Relaxed structures: LuNbO4

Films of LuNbO4 with (110) faces were cut to different thicknesses. Each has the bulk's composition, and bare surfaces. The in-plane lattice was held at the bulk's, and all atoms relaxed.

The (110) surface of LuNbO4 (C2/c), 4.7 Å film, relaxed in HSE06:
12
Lattice="5.0401 -0.005 0 -2.3216 6.0255 0 0 0 16.5043" pbc="T T F"
O 0.079 2.798 6.217
O 2.006 5.125 6.322
Lu 3.836 1.103 6.826
Nb 1.016 3.906 7.293
O -0.137 5.829 7.483
O 2.508 2.744 7.818
O -0.196 1.016 8.687
O 0.128 3.956 9.021
Nb -1.025 5.879 9.212
Lu 3.517 2.652 9.678
O 3.024 4.656 10.182
O 2.233 0.961 10.287

The (110) surface of LuNbO4 (C2/c), 4.7 Å film, relaxed in PBEsol:
12
Lattice="5.0256 0 0 -2.309 5.9795 0 0 0 16.5043" pbc="T T F"
O 0.067 2.787 6.204
O 2.037 5.097 6.323
Lu 3.839 1.104 6.835
Nb 1.013 3.889 7.295
O -0.121 5.78 7.465
O 2.503 2.708 7.824
O -0.194 1.027 8.68
O 0.121 3.934 9.04
Nb -1.013 5.825 9.21
Lu 3.495 2.631 9.669
O 2.988 4.617 10.181
O 2.242 0.948 10.301

The (110) surface of LuNbO4 (C2/c), 4.7 Å film, relaxed in r2SCAN:
12
Lattice="5.0528 -0.0123 0 -2.3361 6.0141 0 0 0 16.5043" pbc="T T F"
O 0.072 2.793 6.212
O 2.039 5.116 6.351
Lu 3.848 1.1 6.828
Nb 1.021 3.89 7.308
O -0.147 5.814 7.464
O 2.516 2.708 7.823
O -0.203 1.04 8.682
O 0.124 3.947 9.04
Nb -1.045 5.871 9.197
Lu 3.517 2.635 9.677
O 2.99 4.633 10.153
O 2.24 0.954 10.293

The (110) surface of LuNbO4 (C2/c), 9.3 Å film, relaxed in HSE06:
24
Lattice="5.0401 -0.005 0 -2.3216 6.0255 0 0 0 21.1741" pbc="T T F"
O 0.26 2.912 6.322
Lu 3.88 1.217 6.838
O 2.398 5.199 6.935
O -0.042 5.724 7.213
Nb 1.197 3.859 7.561
O 2.549 2.549 7.895
O -0.082 1.262 8.597
Nb -1.202 5.826 8.708
O 0.093 3.981 9.15
O 2.677 4.624 9.622
O 2.315 0.54 9.895
Lu 3.538 2.511 10.009
Lu 1.086 5.008 11.166
O 4.631 0.954 11.28
O 1.947 2.895 11.552
O -0.51 3.544 12.024
Nb 0.786 1.698 12.466
O 1.987 0.237 12.577
O 2.075 4.97 13.279
Nb 3.427 3.66 13.613
O -0.374 1.8 13.961
O 2.226 2.321 14.239
Lu 3.065 0.277 14.336
O -0.676 4.612 14.852

The (110) surface of LuNbO4 (C2/c), 9.3 Å film, relaxed in PBEsol:
24
Lattice="5.0256 0 0 -2.309 5.9795 0 0 0 21.1741" pbc="T T F"
O 0.317 2.906 6.368
Lu 3.945 1.239 6.867
O 2.501 5.193 6.961
O 0.058 5.681 7.233
Nb 1.255 3.867 7.617
O 2.598 2.521 7.911
O -0.05 1.277 8.638
Nb -1.169 5.762 8.701
O 0.08 3.963 9.185
O 2.627 4.573 9.585
O 2.319 0.564 9.905
Lu 3.539 2.485 10.015
Lu 1.079 4.985 11.159
O 4.608 0.926 11.269
O 1.991 2.897 11.589
O -0.488 3.507 11.989
O 1.951 0.213 12.536
Nb 0.761 1.707 12.473
O 2.02 4.948 13.263
Nb 3.363 3.602 13.557
O -0.465 1.789 13.941
O 2.117 2.277 14.214
Lu 2.982 0.25 14.307
O -0.724 4.563 14.806

The (110) surface of LuNbO4 (C2/c), 9.3 Å film, relaxed in r2SCAN:
24
Lattice="5.0528 -0.0123 0 -2.3361 6.0141 0 0 0 21.1741" pbc="T T F"
O 0.255 2.903 6.331
Lu 3.9 1.217 6.845
O 2.411 5.194 6.936
O -0.036 5.715 7.219
Nb 1.205 3.85 7.581
O 2.562 2.527 7.905
O -0.085 1.282 8.605
Nb -1.213 5.824 8.712
O 0.083 3.976 9.175
O 2.66 4.603 9.613
O 2.324 0.553 9.912
Lu 3.548 2.502 10.015
Lu 1.077 4.993 11.16
O 4.637 0.928 11.263
O 1.964 2.891 11.561
O -0.511 3.531 11.999
Nb 0.785 1.682 12.462
O 1.993 0.211 12.569
O 2.063 4.967 13.269
Nb 3.42 3.644 13.593
O -0.392 1.792 13.955
O 2.213 2.301 14.238
Lu 3.061 0.263 14.33
O -0.683 4.604 14.843

The (110) surface of LuNbO4 (C2/c), 14.0 Å film, relaxed in HSE06:
36
Lattice="5.0401 -0.005 0 -2.3216 6.0255 0 0 0 25.8439" pbc="T T F"
O 0.254 2.916 6.303
Lu 3.878 1.217 6.813
O 2.391 5.197 6.911
O -0.048 5.737 7.215
Nb 1.197 3.857 7.544
O 2.542 2.54 7.872
O -0.092 1.255 8.575
Nb -1.214 5.815 8.702
O 0.073 3.982 9.115
O 2.647 4.608 9.595
O 2.274 0.534 9.928
Lu 3.55 2.504 9.982
O 4.662 0.936 11.227
Lu 1.069 5.017 11.172
O 1.994 2.862 11.606
O -0.518 3.516 11.879
Nb 0.842 1.577 12.435
O 2.049 0.21 12.687
O 2.168 5.048 13.157
Nb 3.375 3.681 13.409
O -0.304 1.748 13.965
O 2.223 2.397 14.238
O -0.445 4.323 14.617
Lu 3.149 0.242 14.672
Lu 0.667 2.755 15.862
O 1.943 4.725 15.916
O 1.571 0.651 16.248
O 4.144 1.276 16.729
Nb -1.93 5.474 17.142
O -0.731 4.009 17.269
O 1.675 2.719 17.972
Nb 3.021 1.402 18.3
O 1.944 5.547 18.629
O 1.826 0.062 18.932
Lu 0.339 4.042 19.031
O 3.963 2.343 19.541

The (110) surface of LuNbO4 (C2/c), 14.0 Å film, relaxed in PBEsol:
36
Lattice="5.0256 0 0 -2.309 5.9795 0 0 0 25.8439" pbc="T T F"
O 0.32 2.912 6.359
Lu 3.954 1.242 6.856
O 2.505 5.192 6.954
O 0.063 5.695 7.248
Nb 1.263 3.866 7.612
O 2.601 2.515 7.902
O -0.047 1.274 8.628
Nb -1.168 5.756 8.709
O 0.074 3.966 9.162
O 2.615 4.564 9.579
O 2.287 0.556 9.96
Lu 3.556 2.48 10
O 4.647 0.915 11.23
Lu 1.073 4.987 11.182
O 2.017 2.861 11.613
O -0.491 3.484 11.874
Nb 0.845 1.573 12.441
O 2.054 0.191 12.683
O 2.157 5.034 13.161
Nb 3.365 3.652 13.403
O -0.324 1.741 13.97
O 2.193 2.364 14.231
O -0.436 4.31 14.614
Lu 3.137 0.238 14.662
Lu 0.654 2.745 15.843
O 1.923 4.669 15.884
O 1.596 0.661 16.265
O 4.137 1.259 16.682
Nb -1.956 5.449 17.135
O -0.768 3.951 17.216
O 1.61 2.71 17.942
Nb 2.948 1.358 18.232
O 1.839 5.509 18.596
O 1.706 0.032 18.89
Lu 0.256 3.983 18.988
O 3.891 2.312 19.485

The (110) surface of LuNbO4 (C2/c), 14.0 Å film, relaxed in r2SCAN:
36
Lattice="5.0528 -0.0123 0 -2.3361 6.0141 0 0 0 25.8439" pbc="T T F"
O 0.237 2.903 6.314
Lu 3.886 1.214 6.824
O 2.392 5.188 6.918
O -0.055 5.726 7.224
Nb 1.191 3.844 7.567
O 2.542 2.515 7.888
O -0.106 1.272 8.587
Nb -1.235 5.812 8.712
O 0.053 3.976 9.143
O 2.621 4.587 9.594
O 2.27 0.544 9.956
Lu 3.544 2.493 9.991
O 4.655 0.917 11.214
Lu 1.052 4.999 11.173
O 1.983 2.858 11.601
O -0.536 3.512 11.871
Nb 0.84 1.554 12.429
O 2.06 0.185 12.693
O 2.16 5.055 13.151
Nb 3.38 3.685 13.415
O -0.296 1.74 13.973
O 2.238 2.381 14.243
O -0.434 4.323 14.629
Lu 3.169 0.241 14.671
Lu 0.676 2.747 15.853
O 1.951 4.696 15.888
O 1.599 0.652 16.25
O 4.168 1.264 16.7
Nb -1.933 5.454 17.132
O -0.726 3.98 17.257
O 1.678 2.725 17.956
Nb 3.029 1.396 18.277
O 1.939 5.528 18.62
O 1.828 0.051 18.926
Lu 0.335 4.026 19.02
O 3.984 2.337 19.53
